Relaxed structures: VW2B2

In VW2B2, one V atom in 6 was replaced by Ti, Sn or Hf. All runs used one cell of 30 atoms, in which the atoms and the lattice relaxed.

Ti substituting for V in VW2B2 (P4/mbm), 1 in 6, relaxed in r2SCAN:
{"group": "P4/m", "cell": {"a": 5.893, "c": 9.404}, "sites": [["B", "4j", 0.1153, 0.3878, 0], ["B", "8l", 0.1138, 0.3854, 0.3337], ["Ti", "1a", 0, 0, 0], ["V", "1c", 0.5, 0.5, 0], ["V", "2g", 0, 0, 0.3341], ["V", "2h", 0.5, 0.5, 0.3339], ["W", "4k", 0.178, 0.678, 0.5], ["W", "8l", 0.1783, 0.6759, 0.1675]]}

Ti substituting for V in VW2B2 (P4/mbm), 1 in 6, relaxed in PBEsol:
{"group": "P4/m", "cell": {"a": 5.87, "c": 9.37}, "sites": [["B", "4j", 0.1161, 0.3876, 0], ["B", "8l", 0.1145, 0.3848, 0.3337], ["Ti", "1a", 0, 0, 0], ["V", "1c", 0.5, 0.5, 0], ["V", "2g", 0, 0, 0.3341], ["V", "2h", 0.5, 0.5, 0.3338], ["W", "4k", 0.1777, 0.6776, 0.5], ["W", "8l", 0.178, 0.6759, 0.1675]]}

Ti substituting for V in VW2B2 (P4/mbm), 1 in 6, relaxed in r2SCAN+SOC:
{"group": "P4/m", "cell": {"a": 5.891, "c": 9.404}, "sites": [["B", "4j", 0.1154, 0.3876, 0], ["B", "8l", 0.1139, 0.3852, 0.3337], ["Ti", "1a", 0, 0, 0], ["V", "1c", 0.5, 0.5, 0], ["V", "2g", 0, 0, 0.3341], ["V", "2h", 0.5, 0.5, 0.3339], ["W", "4k", 0.1778, 0.6778, 0.5], ["W", "8l", 0.1782, 0.6757, 0.1675]]}

Ti substituting for V in VW2B2 (P4/mbm), 1 in 6, relaxed in HSE06:
{"group": "P4/m", "cell": {"a": 5.875, "c": 9.381}, "sites": [["B", "4j", 0.1148, 0.3874, 0], ["B", "8l", 0.1134, 0.3856, 0.3337], ["Ti", "1a", 0, 0, 0], ["V", "1c", 0.5, 0.5, 0], ["V", "2g", 0, 0, 0.3342], ["V", "2h", 0.5, 0.5, 0.3339], ["W", "4k", 0.1787, 0.6787, 0.5], ["W", "8l", 0.179, 0.6761, 0.1676]]}

Ti substituting for V in VW2B2 (P4/mbm), 1 in 6, relaxed in HISS:
{"group": "P4/m", "cell": {"a": 5.854, "c": 9.349}, "sites": [["B", "4j", 0.114, 0.3874, 0], ["B", "8l", 0.1128, 0.3861, 0.3337], ["Ti", "1a", 0, 0, 0], ["V", "1c", 0.5, 0.5, 0], ["V", "2g", 0, 0, 0.3342], ["V", "2h", 0.5, 0.5, 0.3339], ["W", "4k", 0.179, 0.679, 0.5], ["W", "8l", 0.1794, 0.6762, 0.1677]]}

Sn substituting for V in VW2B2 (P4/mbm), 1 in 6, relaxed in r2SCAN:
{"group": "P4/m", "cell": {"a": 5.917, "c": 9.447}, "sites": [["B", "4j", 0.1195, 0.4004, 0], ["B", "8l", 0.1139, 0.3854, 0.3351], ["Sn", "1a", 0, 0, 0], ["V", "1c", 0.5, 0.5, 0], ["V", "2g", 0, 0, 0.3353], ["V", "2h", 0.5, 0.5, 0.3345], ["W", "4k", 0.177, 0.6778, 0.5], ["W", "8l", 0.1806, 0.6707, 0.1712]]}

Sn substituting for V in VW2B2 (P4/mbm), 1 in 6, relaxed in PBEsol:
{"group": "P4/m", "cell": {"a": 5.895, "c": 9.419}, "sites": [["B", "4j", 0.1205, 0.4007, 0], ["B", "8l", 0.1146, 0.3846, 0.3351], ["Sn", "1a", 0, 0, 0], ["V", "1c", 0.5, 0.5, 0], ["V", "2g", 0, 0, 0.3359], ["V", "2h", 0.5, 0.5, 0.3349], ["W", "4k", 0.1766, 0.6772, 0.5], ["W", "8l", 0.1804, 0.6707, 0.1714]]}

Sn substituting for V in VW2B2 (P4/mbm), 1 in 6, relaxed in r2SCAN+SOC:
{"group": "P4/m", "cell": {"a": 5.915, "c": 9.447}, "sites": [["B", "4j", 0.1197, 0.4005, 0], ["B", "8l", 0.114, 0.3853, 0.3351], ["Sn", "1a", 0, 0, 0], ["V", "1c", 0.5, 0.5, 0], ["V", "2g", 0, 0, 0.3353], ["V", "2h", 0.5, 0.5, 0.3346], ["W", "4k", 0.1768, 0.6776, 0.5], ["W", "8l", 0.1804, 0.6706, 0.1712]]}

Sn substituting for V in VW2B2 (P4/mbm), 1 in 6, relaxed in HSE06:
{"group": "P4/m", "cell": {"a": 5.902, "c": 9.416}, "sites": [["B", "4j", 0.1189, 0.4003, 0], ["B", "8l", 0.1135, 0.386, 0.3351], ["Sn", "1a", 0, 0, 0], ["V", "1c", 0.5, 0.5, 0], ["V", "2g", 0, 0, 0.335], ["V", "2h", 0.5, 0.5, 0.3341], ["W", "4k", 0.1776, 0.6789, 0.5], ["W", "8l", 0.1813, 0.6705, 0.1713]]}

Sn substituting for V in VW2B2 (P4/mbm), 1 in 6, relaxed in HISS:
{"group": "P4/m", "cell": {"a": 5.881, "c": 9.38}, "sites": [["B", "4j", 0.1178, 0.3998, 0], ["B", "8l", 0.1128, 0.3867, 0.335], ["Sn", "1a", 0, 0, 0], ["V", "1c", 0.5, 0.5, 0], ["V", "2g", 0, 0, 0.3345], ["V", "2h", 0.5, 0.5, 0.3337], ["W", "4k", 0.1779, 0.6794, 0.5], ["W", "8l", 0.1817, 0.6706, 0.1712]]}

Hf substituting for V in VW2B2 (P4/mbm), 1 in 6, relaxed in r2SCAN:
{"group": "P4/m", "cell": {"a": 5.929, "c": 9.428}, "sites": [["B", "4j", 0.1178, 0.3931, 0], ["B", "8l", 0.1133, 0.3848, 0.3347], ["Hf", "1a", 0, 0, 0], ["V", "1c", 0.5, 0.5, 0], ["V", "2g", 0, 0, 0.3355], ["V", "2h", 0.5, 0.5, 0.3354], ["W", "4k", 0.1779, 0.6779, 0.5], ["W", "8l", 0.18, 0.6724, 0.17]]}

Hf substituting for V in VW2B2 (P4/mbm), 1 in 6, relaxed in PBEsol:
{"group": "P4/m", "cell": {"a": 5.906, "c": 9.394}, "sites": [["B", "4j", 0.1187, 0.3931, 0], ["B", "8l", 0.1141, 0.3842, 0.3347], ["Hf", "1a", 0, 0, 0], ["V", "1c", 0.5, 0.5, 0], ["V", "2g", 0, 0, 0.3355], ["V", "2h", 0.5, 0.5, 0.3354], ["W", "4k", 0.1775, 0.6775, 0.5], ["W", "8l", 0.1798, 0.6725, 0.1699]]}

Hf substituting for V in VW2B2 (P4/mbm), 1 in 6, relaxed in r2SCAN+SOC:
{"group": "P4/m", "cell": {"a": 5.927, "c": 9.428}, "sites": [["B", "4j", 0.1179, 0.3928, 0], ["B", "8l", 0.1135, 0.3846, 0.3347], ["Hf", "1a", 0, 0, 0], ["V", "1c", 0.5, 0.5, 0], ["V", "2g", 0, 0, 0.3355], ["V", "2h", 0.5, 0.5, 0.3355], ["W", "4k", 0.1776, 0.6777, 0.5], ["W", "8l", 0.1799, 0.6723, 0.17]]}

Hf substituting for V in VW2B2 (P4/mbm), 1 in 6, relaxed in HSE06:
{"group": "P4/m", "cell": {"a": 5.913, "c": 9.405}, "sites": [["B", "4j", 0.1175, 0.3929, 0], ["B", "8l", 0.1129, 0.3851, 0.3347], ["Hf", "1a", 0, 0, 0], ["V", "1c", 0.5, 0.5, 0], ["V", "2g", 0, 0, 0.3357], ["V", "2h", 0.5, 0.5, 0.3353], ["W", "4k", 0.1786, 0.6788, 0.5], ["W", "8l", 0.1809, 0.6724, 0.1702]]}

Hf substituting for V in VW2B2 (P4/mbm), 1 in 6, relaxed in HISS:
{"group": "P4/m", "cell": {"a": 5.892, "c": 9.374}, "sites": [["B", "4j", 0.1165, 0.3928, 0], ["B", "8l", 0.1123, 0.3857, 0.3347], ["Hf", "1a", 0, 0, 0], ["V", "1c", 0.5, 0.5, 0], ["V", "2g", 0, 0, 0.3356], ["V", "2h", 0.5, 0.5, 0.3353], ["W", "4k", 0.1789, 0.6792, 0.5], ["W", "8l", 0.1814, 0.6725, 0.1702]]}
